Relaxed structures: SrCaCo4C4

In SrCaCo4C4, every Ca atom was replaced by Ba or Pb. Each began in the structure of SrCaCo4C4, and the atoms and the lattice relaxed within its symmetry.

SrCaCo4C4 (I422), unstable to distortion according to a learned potential, relaxed in HSE06:
{"group": "I422", "cell": {"a": 6.049, "c": 8.244}, "sites": [["C", "8j", 0.1584, 0.3416, 0.25], ["Ca", "2b", 0, 0, 0.5], ["Co", "8j", 0.1344, 0.3656, 0.75], ["Sr", "2a", 0, 0, 0]]}

BaSrCo4C4 (I422), unstable to distortion according to a learned potential, relaxed in PBEsol:
{"group": "I422", "cell": {"a": 6.089, "c": 8.771}, "sites": [["Ba", "2b", 0, 0, 0.5], ["C", "8j", 0.1593, 0.3407, 0.25], ["Co", "8j", 0.1339, 0.3661, 0.75], ["Sr", "2a", 0, 0, 0]]}

BaSrCo4C4 (I422), unstable to distortion according to a learned potential, relaxed in r2SCAN+rVV10:
{"group": "I422", "cell": {"a": 6.094, "c": 8.835}, "sites": [["Ba", "2b", 0, 0, 0.5], ["C", "8j", 0.1595, 0.3405, 0.25], ["Co", "8j", 0.1336, 0.3664, 0.75], ["Sr", "2a", 0, 0, 0]]}

BaSrCo4C4 (I422), unstable to distortion according to a learned potential, relaxed in HSE06:
{"group": "I422", "cell": {"a": 6.069, "c": 9.006}, "sites": [["Ba", "2b", 0, 0, 0.5], ["C", "8j", 0.1575, 0.3425, 0.25], ["Co", "8j", 0.1343, 0.3657, 0.75], ["Sr", "2a", 0, 0, 0]]}

SrPbCo4C4 (I422), unstable to distortion according to a learned potential, relaxed in PBEsol:
{"group": "I422", "cell": {"a": 6.065, "c": 8.367}, "sites": [["C", "8j", 0.1578, 0.3422, 0.25], ["Co", "8j", 0.1356, 0.3644, 0.75], ["Pb", "2b", 0, 0, 0.5], ["Sr", "2a", 0, 0, 0]]}

SrPbCo4C4 (I422), unstable to distortion according to a learned potential, relaxed in r2SCAN+rVV10:
{"group": "I422", "cell": {"a": 6.068, "c": 8.412}, "sites": [["C", "8j", 0.158, 0.342, 0.25], ["Co", "8j", 0.1353, 0.3647, 0.75], ["Pb", "2b", 0, 0, 0.5], ["Sr", "2a", 0, 0, 0]]}

SrPbCo4C4 (I422), unstable to distortion according to a learned potential, relaxed in HSE06:
{"group": "I422", "cell": {"a": 6.041, "c": 8.605}, "sites": [["C", "8j", 0.156, 0.344, 0.25], ["Co", "8j", 0.136, 0.364, 0.75], ["Pb", "2b", 0, 0, 0.5], ["Sr", "2a", 0, 0, 0]]}

BaSrCo4C4 (I422), held on the lattice of SrCaCo4C4, relaxed in r2SCAN:
{"group": "I422", "cell": {"a": 6.079, "c": 8.167}, "sites": [["Ba", "2b", 0, 0, 0.5], ["C", "8j", 0.1601, 0.3399, 0.25], ["Co", "8j", 0.1331, 0.3669, 0.75], ["Sr", "2a", 0, 0, 0]]}

BaSrCo4C4 (I422), held on the lattice of SrCaCo4C4, relaxed in PBEsol:
{"group": "I422", "cell": {"a": 6.073, "c": 8.009}, "sites": [["Ba", "2b", 0, 0, 0.5], ["C", "8j", 0.16, 0.34, 0.25], ["Co", "8j", 0.1333, 0.3667, 0.75], ["Sr", "2a", 0, 0, 0]]}

BaSrCo4C4 (I422), held on the lattice of SrCaCo4C4, relaxed in r2SCAN+rVV10:
{"group": "I422", "cell": {"a": 6.075, "c": 8.051}, "sites": [["Ba", "2b", 0, 0, 0.5], ["C", "8j", 0.1603, 0.3397, 0.25], ["Co", "8j", 0.1331, 0.3669, 0.75], ["Sr", "2a", 0, 0, 0]]}

BaSrCo4C4 (I422), held on the lattice of SrCaCo4C4, relaxed in HSE06:
{"group": "I422", "cell": {"a": 6.049, "c": 8.244}, "sites": [["Ba", "2b", 0, 0, 0.5], ["C", "8j", 0.1586, 0.3414, 0.25], ["Co", "8j", 0.1338, 0.3662, 0.75], ["Sr", "2a", 0, 0, 0]]}
